Crystal record: Rb3Ge3Br2ClI6 (Cm)

Rb3Ge3Br2ClI6 was built from CsGeBrI2 (Cm; itself made from CsGeI3 by substitution) by replacing Cs by Rb, then replacing 33.3% of the Br by Cl in an ordered pattern.

We optimised the atoms and lattice with plane-wave PBEsol in GPAW, keeping the symmetry. We then ran the hybrid HSE06@PBE (GPAW) on the result. For comparison we relaxed it with the machine-learned potential MACE-MPA-0.

Computing times, on virtual CPUs of a shared server
Method | k-points | One run
PBEsol (GPAW) | 3×3×3 | 3 min on 2 CPUs
rSCAN (GPAW) | 3×3×3 | 4.6 min on 6 CPUs
HSE06@PBE (GPAW) | 2×2×2 | 2.2 min on 4 CPUs
MACE-MPA-0 | n/a | under 1 s on 1 CPU
One run is the wall time to compute the 15-atom cell from scratch, at fixed geometry with those k-points, plus any analysis of its bands, orbitals and charges, which differs between methods.

A machine-learned potential finds that this structure, once disturbed, distorts and gains at least 5 meV per atom. Spin-orbit coupling is left out of the properties listed below, though the crystal holds I.

data_Rb3Ge3Br2ClI6
_symmetry_space_group_name_H-M 'Cm'
_symmetry_Int_Tables_number 8
_cell_length_a 13.448
_cell_length_b 8.257
_cell_length_c 9.968
_cell_angle_alpha 90
_cell_angle_beta 93.46
_cell_angle_gamma 90
loop_
_atom_site_label
_atom_site_fract_x
_atom_site_fract_y
_atom_site_fract_z
Ge1 0.0291 0 0.5176
Ge2 0.68 0 0.1685
Ge3 0.3401 0 0.8467
Cl1 0.1882 0 0.6306
Br1 0.8476 0 0.3032
Br2 0.4724 0 0.0378
I1 0.0988 0.2494 0.3286
I2 0.2286 0.254 0.9621
I3 0.4418 0.2493 0.6749
Rb1 0.6915 0 0.6374
Rb2 0.3467 0 0.3529
Rb3 0.99 0 0.0122

Property | Method and value
Band gap (eV) | PBEsol gives 0.51, HSE06@PBE gives 0.97
Volume per atom (Å³) | PBEsol gives 36.83, MACE-MPA-0 gives 42.56
Harmonic-mean electron mass (m_e) | PBEsol gives 0.116
Harmonic-mean hole mass (m_e) | PBEsol gives 0.07

In PBEsol the gap is direct in this ordered cell; the valence edge is mainly I p and Ge s; the conduction edge is mainly Ge p.

At 0 K, MACE-MPA-0 finds a vibration that is very soft or unstable.